Relaxed structures from a DFT study of Cu on Mg's site in MgAl2O4 (Fd-3m)

They can include metastable forms and reference structures, such as a clean host or a free molecule. Learned potentials proposed many of the starting structures, and made any amorphous part.

A periodic cell (Al52CuMg25O104, atomic moments summing to 1 μB), relaxed in r2SCAN:
182
Lattice="12.1271 4.0424 0 4.0424 0 12.1271 0 -12.1271 4.0424" pbc="T T T"
Al 6.067 2.022 0
Mg 9.098 1.017 1.011
O 1.907 -2.117 1.908
O 10.002 -2.135 1.914
O 4.166 0.106 1.909
O 12.235 0.121 1.911
Al 2.018 -4.037 2.02
Al 8.089 -2.022 2.023
Al 6.071 -0.001 2.019
Al 12.128 2.036 2.017
O 3.928 -4.15 2.129
O 6.179 -1.911 2.13
O 7.982 -0.11 2.132
O 10.219 2.145 2.129
Mg 7.068 -5.05 3.027
Mg 3.026 -0.993 3.027
Mg 11.122 -1.009 3.031
O 6.171 -8.195 3.932
O 3.928 -5.954 3.931
O 11.993 -5.996 3.91
O 2.126 -4.151 3.931
O 10.222 -4.165 3.932
O 7.979 -1.913 3.933
O 6.179 -0.11 3.932
O 12.017 2.146 3.925
Al 8.077 -8.085 4.041
Al 2.019 -6.067 4.041
Al 10.089 -6.075 4.037
Al 12.13 -4.053 4.045
Al 4.038 -4.039 4.039
Al 6.063 -2.02 4.04
Al 8.089 0 4.042
Al 10.106 2.029 4.042
O 8.183 -6.173 4.148
O 5.949 -3.931 4.149
O 4.148 -2.127 4.146
O 10.003 0.115 4.149
O 4.164 -10.212 4.155
O 1.908 -7.987 4.154
O 9.98 -7.977 4.153
O 12.237 -2.139 4.151
O 1.907 0.109 4.165
O 8.197 1.912 4.151
Mg 13.135 1.018 5.048
Cu 1.002 -11.11 5.05
Mg 5.048 -7.077 5.052
Mg 9.099 -3.038 5.05
Mg 5.059 1.006 5.057
O 4.147 -3.931 5.949
O 12.24 -3.945 5.949
O 5.962 -10.217 5.956
O 8.183 -7.971 5.955
O 1.912 -6.182 5.952
O 9.98 -6.168 5.95
O 5.95 -2.129 5.95
O 8.199 0.111 5.951
O 10 1.912 5.953
Al 4.054 -10.116 6.07
Al 2.021 -8.097 6.063
Al 10.09 -8.072 6.067
Al 8.074 -6.059 6.061
Al 6.058 -4.039 6.062
Al 4.038 -2.021 6.058
Al 12.129 -2.026 6.062
Al 10.111 0 6.061
Al 14.145 4.041 6.068
O 2.157 -10.027 6.201
O 3.93 -8.202 6.175
O 11.991 -8.153 6.194
O 6.165 -5.95 6.172
O 7.969 -4.149 6.171
O 2.127 -1.912 6.174
O 10.219 -1.914 6.169
O 3.931 -0.112 6.171
O 12.022 -0.112 6.169
Mg 7.072 -9.094 7.08
Mg 3.029 -5.054 7.071
Mg 11.12 -5.067 7.069
Mg 7.078 -1.013 7.068
O 3.943 -9.997 7.987
O 2.131 -8.201 7.973
O 10.205 -8.188 7.983
O 7.969 -5.949 7.973
O 6.17 -4.148 7.974
O 3.933 -1.913 7.969
O 12.02 -1.914 7.972
O 10.22 -0.112 7.97
Al 2.026 -10.114 8.097
Al 4.043 -8.087 8.087
Al 12.121 -8.069 8.097
Al 6.06 -6.059 8.084
Al 8.084 -4.04 8.082
Al 10.108 -2.024 8.081
Al 4.044 -0.004 8.077
Al 12.131 -0.001 8.083
Al 14.15 2.021 8.086
O 5.953 -7.97 8.195
O 4.149 -6.173 8.194
O 12.237 -6.167 8.208
O 9.998 -3.935 8.191
O 8.197 -2.131 8.191
O 5.958 0.111 8.184
O 14.041 0.11 8.196
O 12.238 1.912 8.194
Mg 9.088 -7.065 9.1
Mg 5.053 -3.026 9.096
Mg 13.14 -3.033 9.095
Mg 9.102 1.014 9.086
O 4.151 -7.971 9.997
O 12.232 -7.97 10.004
O 5.952 -6.169 9.996
O 14.038 -6.174 10.005
O 8.192 -3.928 9.996
O 9.999 -2.13 9.994
O 4.155 0.105 9.98
O 12.24 0.111 9.995
O 14.042 1.916 9.999
Al 8.088 -10.103 10.104
Al 6.063 -8.081 10.104
Al 4.042 -6.06 10.107
Al 12.126 -6.058 10.112
Al 10.105 -4.04 10.105
Al 8.087 -2.015 10.103
Al 6.07 0.009 10.092
Al 14.15 0.004 10.107
Al 12.129 2.023 10.105
O 6.176 -9.993 10.212
O 7.974 -8.192 10.216
O 10.213 -5.948 10.219
O 3.934 -4.148 10.218
O 12.017 -4.148 10.22
O 6.174 -1.902 10.216
O 14.259 -1.909 10.217
O 7.986 -0.106 10.205
O 10.217 2.132 10.214
Mg 3.032 -9.092 11.116
Mg 11.113 -9.094 11.121
Mg 7.07 -5.047 11.118
Mg 11.121 -1.011 11.114
Mg 15.164 3.049 11.121
O 7.976 -9.994 12.013
O 6.171 -8.194 12.013
O 14.257 -8.197 12.017
O 3.934 -5.951 12.02
O 12.012 -5.949 12.02
O 10.212 -4.147 12.019
O 7.971 -1.9 12.015
O 6.196 -0.074 11.991
O 14.259 -0.106 12.02
O 12.016 2.132 12.016
Al 6.064 -10.104 12.119
Al 8.081 -8.083 12.128
Al 10.101 -6.06 12.129
Al 4.043 -4.037 12.128
Al 12.126 -4.038 12.129
Al 6.062 -2.006 12.126
Al 14.151 -2.019 12.129
Al 8.096 0.011 12.122
O 4.151 -10.219 12.227
O 9.992 -7.973 12.238
O 8.189 -6.171 12.237
O 5.952 -3.922 12.238
O 14.041 -3.931 12.238
O 4.154 -2.118 12.239
O 12.24 -2.129 12.24
O 10.005 0.112 12.234
Mg 5.051 -7.079 13.139
Mg 13.131 -7.078 13.132
Mg 9.091 -3.025 13.138
O 5.952 -10.213 14.024
O 8.187 -7.977 14.04
O 9.989 -6.173 14.039
O 12.239 -3.932 14.04
Al 4.039 -10.12 14.133
Al 10.1 -8.085 14.148
Al 8.079 -6.064 14.148
Al 14.149 -4.048 14.147
O 14.25 -5.958 14.249
O 3.935 -8.209 14.264
O 12.013 -8.194 14.257
O 6.167 -5.952 14.258
Mg 7.069 -9.111 15.163

A periodic cell (Al52CuMg25O104, charge +2, atomic moments summing to 2.8 μB), relaxed in r2SCAN:
182
Lattice="12.1271 4.0424 0 4.0424 0 12.1271 0 -12.1271 4.0424" pbc="T T T"
Mg 9.11 1.008 1.005
O 10.015 -2.159 1.926
O 1.912 -2.14 1.907
O 4.158 0.105 1.909
O 12.241 0.09 1.907
Al 2.029 -4.066 2.025
Al 8.098 -2.034 2.03
Al 6.09 -0.012 2.025
Al 12.144 1.967 2.006
O 3.931 -4.157 2.131
O 6.186 -1.916 2.131
O 7.997 -0.117 2.13
O 10.253 2.159 2.11
Mg 7.06 -5.057 3.035
Mg 3.033 -1.015 3.034
Mg 11.12 -1.018 3.034
O 6.166 -8.201 3.936
O 3.93 -5.957 3.936
O 2.129 -4.149 3.932
O 7.99 -1.914 3.934
O 6.188 -0.109 3.926
O 12.041 2.161 3.898
Al 8.069 -8.091 4.038
Al 2.028 -6.05 4.042
O 12.058 -5.997 3.976
O 10.249 -4.188 3.954
Al 4.046 -4.042 4.044
Al 6.07 -2.025 4.045
Al 8.101 0 4.037
Al 10.119 2.025 4.037
Al 10.059 -6.079 4.059
Al 12.14 -3.998 4.059
O 10.018 0.124 4.141
O 8.219 1.921 4.135
O 4.156 -10.226 4.155
O 1.908 -7.978 4.161
O 9.997 -7.973 4.158
O 8.183 -6.176 4.159
O 5.954 -3.932 4.155
O 4.156 -2.13 4.15
O 12.24 -2.125 4.161
O 1.907 0.111 4.154
Mg 5.052 1 5.041
Cu 1.014 -11.121 5.053
Mg 5.046 -7.079 5.054
Mg 9.1 -3.041 5.059
Mg 13.14 1.016 5.053
O 8.208 0.117 5.941
O 10.014 1.925 5.939
O 5.968 -10.224 5.95
O 8.185 -7.973 5.953
O 1.909 -6.164 5.957
O 9.995 -6.177 5.955
O 4.152 -3.928 5.953
O 12.238 -3.933 5.956
O 5.956 -2.13 5.952
Al 4.093 -10.126 6.051
O 2.092 -10.04 6.135
O 12.06 -8.16 6.133
Al 10.059 -8.074 6.051
Al 2.008 -8.039 6.055
Al 8.066 -6.058 6.074
Al 6.059 -4.039 6.065
Al 4.044 -2.023 6.062
Al 12.12 -2.004 6.076
Al 10.113 0.007 6.062
Al 8.095 2.024 6.052
Al 14.151 4.034 6.082
O 3.901 -8.233 6.154
O 6.164 -5.956 6.176
O 7.974 -4.153 6.182
O 2.13 -1.91 6.175
O 10.213 -1.909 6.175
O 3.93 -0.109 6.167
O 12.019 -0.102 6.176
Mg 7.077 -9.101 7.073
Mg 3.033 -5.041 7.075
Mg 11.108 -5.047 7.083
Mg 7.083 -1.008 7.056
O 3.901 -10.022 7.941
O 2.111 -8.232 7.945
O 10.25 -8.178 7.942
O 7.97 -5.958 7.98
O 6.167 -4.156 7.981
O 3.937 -1.913 7.977
O 12.012 -1.913 7.98
O 10.212 -0.106 7.976
Al 2.006 -10.122 8.134
Al 4.037 -8.098 8.077
Al 12.14 -8.073 8.134
Al 6.054 -6.071 8.08
Al 8.075 -4.04 8.094
Al 10.099 -2.014 8.092
Al 4.04 -0.012 8.068
Al 12.129 0.002 8.092
Al 14.151 2.016 8.09
O 5.938 -7.992 8.176
O 4.136 -6.195 8.179
O 12.236 -6.176 8.199
O 9.987 -3.926 8.206
O 8.181 -2.119 8.212
O 5.957 0.108 8.181
O 14.04 0.108 8.2
O 12.242 1.909 8.203
Mg 9.102 -7.074 9.093
Mg 5.05 -3.033 9.102
Mg 13.134 -3.039 9.092
Mg 9.092 1.011 9.1
O 4.14 -7.999 9.976
O 12.236 -7.975 10.01
O 5.943 -6.192 9.984
O 14.032 -6.178 10.008
O 8.179 -3.923 10.011
O 9.983 -2.121 10.013
O 4.161 0.108 9.995
O 12.242 0.105 10.002
O 14.045 1.905 10.002
Al 6.061 -8.097 10.093
Al 4.037 -6.082 10.098
Al 12.118 -6.06 10.127
Al 10.1 -4.038 10.118
Al 8.081 -2.02 10.114
Al 6.056 0.008 10.056
Al 14.149 -0.009 10.107
Al 12.133 2.016 10.108
O 6.178 -10.003 10.196
O 7.976 -8.198 10.203
O 10.213 -5.951 10.22
O 3.935 -4.17 10.216
O 12.018 -4.153 10.225
O 6.156 -1.885 10.248
O 14.259 -1.928 10.219
O 10.218 2.126 10.219
O 7.947 -0.095 10.25
Mg 3.035 -9.104 11.117
Mg 11.119 -9.1 11.133
Mg 7.069 -5.078 11.109
Mg 11.138 -1.023 11.124
Mg 15.16 3.029 11.117
O 7.978 -10.002 12.007
O 6.17 -8.206 12.006
O 14.26 -8.195 12.026
O 3.935 -5.98 12.015
O 12.016 -5.956 12.029
O 10.216 -4.153 12.025
O 7.945 -1.886 12.038
O 14.266 -0.128 12.022
O 12.027 2.131 12.022
Al 6.075 -10.107 12.103
Al 8.086 -8.089 12.122
Al 10.099 -6.069 12.135
Al 4.041 -4.073 12.12
Al 12.131 -4.051 12.141
Al 6.053 -2.078 12.139
Al 14.155 -2.041 12.133
O 6.137 -0.08 12.058
Al 8.138 0.005 12.142
Al 10.125 2.02 12.12
O 4.16 -10.224 12.228
O 9.993 -7.98 12.239
O 8.19 -6.182 12.238
O 5.954 -3.956 12.237
O 4.156 -2.142 12.237
O 10.015 0.106 12.239
O 14.053 -3.957 12.257
O 12.251 -2.147 12.25
Mg 5.06 -7.093 13.141
Mg 13.139 -7.079 13.148
Mg 9.094 -3.032 13.144
O 5.955 -10.224 14.036
O 8.189 -7.984 14.037
O 9.991 -6.18 14.043
Al 4.059 -10.125 14.103
Al 10.101 -8.089 14.147
Al 8.085 -6.072 14.149
O 12.254 -3.952 14.058
Al 14.156 -4.059 14.157
O 3.955 -8.233 14.294
O 12.017 -8.197 14.265
O 6.17 -5.967 14.262
O 14.293 -5.979 14.293
Mg 7.075 -9.098 15.161

A periodic cell (Al24CuMg11O48, charge +2, net moment 3 μB), relaxed in HSE06:
84
Lattice="-8.0847 -4.0424 4.0424 -4.0424 4.0424 8.0847 -4.0424 8.0847 -4.0424" pbc="T T T"
Al -4.018 5.989 -2.04
O -5.905 6.194 -1.944
O -4.113 6.204 -0.156
O -5.907 7.992 -0.151
O -10.048 3.979 -0.052
Al -2.07 1.991 0.012
Al -8.02 4.06 0.006
Al -6.031 6.074 -0.025
O -3.936 1.9 0.111
O -6.146 4.17 0.09
O -7.948 5.96 0.092
Mg -7.076 1.005 1.02
Cu -11.111 5.053 1.003
Mg -7.072 9.094 0.996
O -3.942 0.101 1.91
O -10.207 1.872 1.907
O -2.127 1.895 1.901
O -7.958 4.167 1.89
O -6.144 5.963 1.879
Al -2.075 0.007 1.999
Al -4.051 2.017 2.018
Al -6.034 4.042 2.011
Al -8.02 6.052 1.992
O -5.954 2.14 2.122
O -4.138 3.927 2.111
O -12.167 3.979 2.067
O -10.057 6.115 2.058
O -8.222 7.936 2.102
O -8.171 -0.16 2.16
Mg -5.064 -1.012 3.027
Mg -9.097 3.051 3.017
Mg -5.031 7.053 3.025
O -9.954 -0.16 3.943
O -4.15 2.132 3.921
O -5.939 3.948 3.914
O -8.228 6.143 3.887
O -10.012 7.936 3.892
O -8.127 -1.973 3.987
Al -8.066 0.064 4.049
Al -6.059 2.045 4.03
Al -4.032 4.034 4.016
Al -8.09 8.044 4.024
O -6.176 0.122 4.147
O -7.975 1.936 4.138
Al -12.108 4.06 4.094
Al -10.123 6.052 4.095
O -7.966 9.957 4.149
O -10.224 4.167 4.155
O -12.023 5.96 4.165
O -6.172 8.147 4.153
Mg -11.093 1.005 5.039
Mg -7.069 5.046 5.047
Mg -11.119 9.094 5.042
O -7.967 0.122 5.939
O -6.169 1.934 5.945
O -3.918 4.144 5.944
O -7.962 8.147 5.943
Al -6.077 0.066 6.037
O -12.026 4.169 5.969
O -10.234 5.965 5.971
Al -8.085 2.045 6.054
Al -10.104 4.044 6.079
Al -12.137 6.073 6.083
Al -6.044 8.039 6.071
O -9.992 2.141 6.162
O -8.202 3.947 6.176
O -5.909 6.135 6.204
O -14.056 6.195 6.21
O -12.267 7.991 6.207
Mg -9.088 -1.012 7.049
Mg -5.041 3.032 7.074
Mg -9.089 7.054 7.084
O -8.194 2.132 7.963
O -10.004 3.926 7.975
O -12.271 6.204 8.001
Al -10.097 2.016 8.065
Al -8.098 4.035 8.083
Al -14.155 5.989 8.097
O -10.205 0.101 8.172
O -12.005 1.899 8.178
O -6.171 4.144 8.197
Al -10.117 0.007 10.039
O -10.213 1.896 9.988
Al -12.102 1.991 10.045

A periodic cell (Al24CuMg11O48, charge +1, net moment 2 μB), relaxed in HSE06:
84
Lattice="-8.0847 -4.0424 4.0424 -4.0424 4.0424 8.0847 -4.0424 8.0847 -4.0424" pbc="T T T"
Al -4.025 6.037 -2.037
O -5.922 6.196 -1.928
O -10.046 3.982 -0.062
O -4.128 6.208 -0.144
O -5.916 7.996 -0.144
Al -2.05 1.996 -0.007
Al -8.052 4.066 0.015
Al -6.046 6.077 -0.011
O -3.938 1.901 0.106
O -6.158 4.168 0.1
O -7.959 5.966 0.108
Mg -7.085 1.008 1.015
Cu -11.112 5.103 1.012
Mg -7.066 9.097 1.005
O -3.938 0.103 1.906
O -10.209 1.899 1.913
O -2.132 1.903 1.899
O -7.959 4.161 1.908
O -6.156 5.962 1.895
Al -2.049 0.01 1.995
Al -4.049 2.015 2.014
Al -6.048 4.042 2.015
Al -8.052 6.061 2.023
O -8.186 -0.144 2.149
O -5.956 2.13 2.125
O -4.147 3.927 2.116
O -12.192 3.981 2.069
O -9.986 6.114 2.129
O -8.2 7.961 2.123
Mg -5.058 -1.015 3.025
Mg -9.093 3.043 3.029
Mg -5.045 7.069 3.032
O -8.195 -1.999 3.933
O -9.975 -0.143 3.936
O -4.152 2.124 3.923
O -5.948 3.931 3.921
O -8.192 6.169 3.931
O -10 7.959 3.921
Al -8.079 0.017 4.045
Al -6.062 2.024 4.035
Al -4.042 4.032 4.024
Al -8.082 8.068 4.039
O -7.975 1.909 4.147
Al -12.108 4.066 4.069
Al -10.099 6.06 4.069
O -6.18 0.097 4.155
O -10.216 4.162 4.16
O -12.015 5.966 4.162
O -6.169 8.186 4.156
O -7.971 9.981 4.151
Mg -11.11 1.008 5.037
Mg -7.072 5.039 5.051
Mg -11.118 9.096 5.055
O -7.967 0.096 5.943
O -6.175 1.908 5.948
O -3.936 4.14 5.939
O -12.023 4.169 5.964
O -10.227 5.962 5.965
O -7.968 8.186 5.953
Al -6.062 0.018 6.059
Al -8.088 2.024 6.06
Al -10.107 4.041 6.074
Al -12.133 6.078 6.078
Al -6.057 8.064 6.066
O -9.999 2.13 6.166
O -8.203 3.931 6.174
O -14.05 6.197 6.202
O -5.947 6.16 6.175
O -12.266 7.995 6.205
Mg -9.099 -1.014 7.064
Mg -5.05 3.028 7.073
Mg -9.091 7.069 7.077
O -8.201 2.123 7.97
O -10.007 3.926 7.975
O -12.265 6.207 7.995
Al -10.109 2.016 8.073
Al -8.098 4.033 8.081
Al -14.158 6.037 8.099
O -10.216 0.103 8.186
O -12.017 1.901 8.186
O -6.186 4.139 8.186
O -10.223 1.903 9.992
Al -10.126 0.011 10.075
Al -12.13 1.995 10.074

A periodic cell (Al24CuMg11O48, net moment 1 μB), relaxed in HSE06:
84
Lattice="-8.0847 -4.0424 4.0424 -4.0424 4.0424 8.0847 -4.0424 8.0847 -4.0424" pbc="T T T"
Al -4.038 6.074 -2.025
O -5.945 6.183 -1.914
O -9.977 3.963 -0.133
O -4.146 6.186 -0.118
O -5.954 7.979 -0.107
Al -2.034 2.007 -0.007
Al -8.075 4.053 -0.005
Al -6.057 6.07 -0.001
O -3.939 1.905 0.105
O -6.166 4.158 0.105
O -7.961 5.957 0.11
Mg -7.077 1.006 1.008
Cu -11.13 5.059 1.002
Mg -7.075 9.098 1.013
O -3.94 0.103 1.91
O -10.214 1.919 1.908
O -2.143 1.909 1.905
O -7.963 4.152 1.908
O -6.165 5.952 1.91
Al -2.032 0.006 2.021
Al -4.048 2.014 2.016
Al -6.06 4.039 2.017
Al -8.073 6.058 2.024
Al -10.103 8.077 2.02
O -8.192 -0.123 2.135
O -5.954 2.126 2.128
O -4.153 3.926 2.124
O -12.255 3.968 2.142
O -8.193 7.971 2.131
O -9.971 6.149 2.152
Mg -5.058 -1.026 3.034
Mg -9.094 3.043 3.028
Mg -5.053 7.076 3.032
O -8.213 -1.952 3.913
O -9.989 -0.122 3.93
O -4.155 2.125 3.925
O -5.952 3.925 3.927
O -8.183 6.175 3.939
O -9.99 7.972 3.929
Al -8.082 -0.008 4.042
Al -6.064 2.015 4.04
Al -4.04 4.034 4.033
Al -12.126 4.055 4.048
Al -10.098 6.059 4.049
Al -8.08 8.085 4.042
O -7.975 1.906 4.148
O -6.176 0.097 4.153
O -10.214 4.151 4.159
O -12.011 5.957 4.161
O -6.169 8.203 4.152
O -7.968 10.003 4.153
Mg -11.116 1.007 5.045
Mg -11.109 9.099 5.047
Mg -7.072 5.043 5.051
O -7.97 0.098 5.947
O -3.93 4.144 5.938
O -6.171 1.906 5.951
O -12.017 4.157 5.956
O -10.212 5.951 5.956
O -7.97 8.203 5.953
Al -8.083 2.015 6.058
Al -10.105 4.039 6.062
Al -12.123 6.07 6.065
Al -6.062 8.083 6.061
O -9.995 2.126 6.169
O -8.196 3.925 6.171
O -14.035 6.18 6.176
O -5.957 6.171 6.166
O -12.227 7.978 6.167
Mg -9.089 -1.026 7.065
Mg -5.048 3.039 7.074
Mg -9.091 7.076 7.069
O -8.197 2.125 7.968
O -9.999 3.926 7.969
O -12.238 6.183 7.976
Al -10.107 2.014 8.075
Al -8.09 4.035 8.082
Al -14.146 6.075 8.083
O -10.213 0.103 8.184
O -12.018 1.904 8.185
O -6.185 4.144 8.192
O -10.218 1.908 9.981
Al -10.1 0.004 10.093
Al -12.129 2.006 10.09

A periodic cell (Al24CuMg11O48, charge -1), relaxed in HSE06:
84
Lattice="-8.0847 -4.0424 4.0424 -4.0424 4.0424 8.0847 -4.0424 8.0847 -4.0424" pbc="T T T"
Al -4.044 6.074 -2.02
Al -6.058 8.073 -2.015
O -5.97 6.154 -1.903
O -9.948 3.886 -0.163
O -4.159 6.155 -0.094
O -5.97 7.965 -0.095
Al -2.011 2.02 -0.004
Al -8.094 4.035 -0.006
Al -6.064 6.059 0.003
O -3.937 1.905 0.11
O -6.172 4.146 0.111
O -7.964 5.946 0.114
Mg -7.064 1.009 1.007
Cu -11.113 5.056 1.012
Mg -7.077 9.099 1.004
O -3.946 0.097 1.92
O -10.218 1.901 1.905
O -2.149 1.902 1.909
O -7.961 4.151 1.908
O -6.174 5.949 1.915
Al -4.046 2.011 2.019
Al -6.064 4.042 2.018
Al -8.095 6.064 2.023
Al -10.099 8.083 2.023
O -8.198 -0.097 2.111
O -5.951 2.132 2.131
O -4.153 3.927 2.129
O -8.179 7.991 2.136
O -12.284 3.886 2.174
O -9.949 6.224 2.173
Mg -9.122 3.057 3
Mg -5.053 7.075 3.029
Mg -5.082 -1.043 3.061
O -8.24 -1.865 3.882
O -10.01 -0.097 3.924
O -4.156 2.133 3.926
O -5.947 3.931 3.928
O -8.177 6.181 3.945
O -9.987 7.991 3.943
Al -8.087 -0.004 4.035
Al -6.068 2.027 4.045
Al -12.129 4.036 4.029
Al -4.032 4.04 4.035
Al -10.1 6.065 4.028
Al -8.08 8.088 4.042
O -7.981 1.927 4.142
O -6.17 8.197 4.147
O -6.174 0.13 4.15
O -10.215 4.15 4.162
O -12.009 5.946 4.158
O -7.97 9.987 4.153
Mg -7.073 5.044 5.048
Mg -11.119 9.098 5.045
Mg -11.115 1.008 5.059
O -7.971 0.129 5.948
O -3.925 4.15 5.932
O -10.207 5.949 5.948
O -6.164 1.929 5.959
O -12.011 4.145 5.95
O -7.975 8.198 5.953
Al -8.078 2.026 6.055
Al -10.105 4.042 6.059
Al -12.12 6.058 6.058
Al -14.138 8.076 6.064
Al -6.066 8.086 6.057
O -9.992 2.132 6.172
O -8.195 3.931 6.174
O -14.026 6.155 6.154
O -5.967 6.177 6.155
O -12.218 7.964 6.154
Mg -9.062 -1.044 7.04
Mg -5.022 3.061 7.101
Mg -9.094 7.075 7.069
O -8.196 2.131 7.967
O -9.994 3.927 7.97
O -12.217 6.155 7.963
Al -10.103 2.01 8.077
Al -8.088 4.038 8.09
Al -14.144 6.074 8.078
O -10.202 0.095 8.176
O -12.012 1.907 8.185
O -6.191 4.151 8.198
O -10.212 1.904 9.974
Al -12.125 2.021 10.111

A periodic cell (Al24CuMg11O48, charge +3), relaxed in HSE06:
84
Lattice="-8.0847 -4.0424 4.0424 -4.0424 4.0424 8.0847 -4.0424 8.0847 -4.0424" pbc="T T T"
Al -4.059 5.986 -2.002
O -5.957 6.156 -1.893
Al -6.112 8.062 -1.912
O -4.128 6.171 -0.094
O -5.937 7.98 -0.056
Al -2.065 2.114 -0.012
O -9.93 4.058 0.019
Al -7.963 4.051 0.024
Al -6.003 6.056 0.01
O -3.886 1.853 0.136
O -6.11 4.152 0.136
O -7.907 5.958 0.141
O -1.677 0.255 0.263
Cu -12.049 4.873 0.827
Mg -7.095 1.056 1.048
O -10.293 5.034 0.987
Mg -7.074 9.106 1.055
O -3.903 0.085 1.904
O -10.246 1.88 1.9
O -7.909 4.171 1.922
O -6.077 5.959 1.929
O -2.108 1.926 1.959
Al -5.99 4.032 2.038
Al -7.874 6.039 2.004
O -8.221 -0.081 2.12
Al -4.001 2.026 2.074
O -5.912 2.135 2.136
O -4.106 3.919 2.144
O -8.305 7.884 2.079
O -12.232 3.823 2.222
Mg -9.147 3.094 2.99
Mg -5.066 -1.024 3.099
Mg -5.002 7.082 3.062
O -8.199 -1.804 3.834
O -8.313 6.123 3.832
O -10.065 7.893 3.837
O -10.011 -0.079 3.93
O -5.927 3.964 3.934
Al -8.086 0.1 4.024
Al -6.065 2.084 4.018
O -4.143 2.139 3.972
Al -4.019 4.052 4.046
Al -8.118 8.055 4.023
O -7.988 1.983 4.145
Al -12.112 4.045 4.115
O -6.222 8.15 4.118
O -8 9.959 4.139
O -6.177 0.166 4.177
O -10.216 4.202 4.2
O -11.997 5.97 4.176
Al -10.133 6.067 4.279
Mg -7.096 5.057 5.031
Mg -11.096 1.033 5.089
Mg -11.131 9.098 5.056
O -7.95 0.144 5.941
O -8.011 8.143 5.918
Al -6.09 0.237 6.041
O -6.19 2.027 5.957
O -12.03 4.197 5.992
O -3.89 4.199 5.967
Al -8.108 2.101 6.056
Al -10.132 4.054 6.115
O -10.235 5.986 6.069
Al -12.166 6.09 6.127
Al -6.077 8.069 6.056
O -9.987 2.171 6.194
O -8.203 3.997 6.234
O -5.98 6.181 6.164
O -12.25 7.996 6.221
O -14.08 6.255 6.261
Mg -4.993 3.046 7.03
Mg -9.065 -0.976 7.084
Mg -9.043 7.063 7.143
O -8.163 2.191 7.981
O -10.057 3.948 8.007
O -12.285 6.21 8.02
Al -10.105 2.032 8.094
Al -8.243 4.061 8.132
Al -14.169 5.981 8.125
O -10.182 0.135 8.194
O -11.995 1.911 8.192
O -10.196 1.943 9.992
Al -12.125 2.062 10.048
Al -10.092 0.069 10.05

A periodic cell (Al24CuMg11O48, charge +3, net moment 4 μB), relaxed in HSE06:
84
Lattice="-8.0847 -4.0424 4.0424 -4.0424 4.0424 8.0847 -4.0424 8.0847 -4.0424" pbc="T T T"
Al -4.023 5.99 -2.038
O -5.909 6.204 -1.938
O -4.119 6.209 -0.156
O -10.05 3.982 -0.055
O -5.913 7.996 -0.144
Al -2.066 2 0.016
Al -8.025 4.063 0.006
Al -6.035 6.077 -0.02
O -3.945 1.898 0.115
O -6.15 4.17 0.093
O -7.952 5.961 0.099
Mg -7.094 1.012 1.012
Cu -11.113 5.054 1.009
Mg -7.066 9.091 1.013
O -3.946 0.112 1.918
O -10.213 1.873 1.909
O -2.133 1.904 1.91
O -7.965 4.166 1.892
O -6.148 5.957 1.885
Al -2.068 0.008 2.017
Al -4.05 2.015 2.025
Al -6.058 4.048 1.995
Al -8.025 6.053 1.995
O -5.966 2.139 2.124
O -4.15 3.918 2.124
O -12.177 3.982 2.072
O -10.062 6.125 2.06
O -8.226 7.938 2.106
O -8.177 -0.158 2.164
Mg -5.061 -1.015 3.039
Mg -9.111 3.054 3.011
Mg -5.044 7.06 3.024
O -9.959 -0.158 3.946
O -4.149 2.136 3.935
O -5.942 3.936 3.915
O -8.236 6.143 3.887
O -10.017 7.938 3.896
O -8.131 -1.964 3.992
Al -8.074 0.058 4.048
Al -6.059 2.04 4.034
Al -4.025 4.037 4.029
Al -8.093 8.047 4.029
O -7.982 1.938 4.141
Al -12.117 4.063 4.098
Al -10.128 6.054 4.098
O -6.181 0.137 4.156
O -10.23 4.166 4.157
O -12.024 5.961 4.171
O -6.177 8.148 4.155
O -7.97 9.96 4.152
Mg -11.11 1.012 5.029
Mg -7.079 5.068 5.044
Mg -11.109 9.091 5.057
O -7.966 0.137 5.941
O -3.916 4.157 5.945
O -7.967 8.148 5.945
O -6.169 1.941 5.953
O -12.03 4.17 5.973
O -10.237 5.956 5.974
Al -6.068 0.061 6.055
Al -8.088 2.04 6.063
Al -10.127 4.048 6.065
Al -12.143 6.077 6.087
Al -6.059 8.045 6.064
O -9.998 2.139 6.157
O -8.208 3.936 6.18
O -5.915 6.136 6.207
O -14.061 6.203 6.213
O -12.267 7.996 6.209
Mg -9.083 -1.015 7.062
Mg -5.035 3.035 7.087
Mg -9.099 7.06 7.079
O -8.188 2.136 7.974
O -9.998 3.918 7.972
O -12.278 6.209 8.003
Al -10.097 2.015 8.072
Al -8.093 4.037 8.097
Al -14.161 5.99 8.099
O -10.204 0.112 8.177
O -12.008 1.898 8.178
O -6.177 4.157 8.207
O -10.213 1.904 9.989
Al -10.106 0.008 10.054
Al -12.107 2 10.056
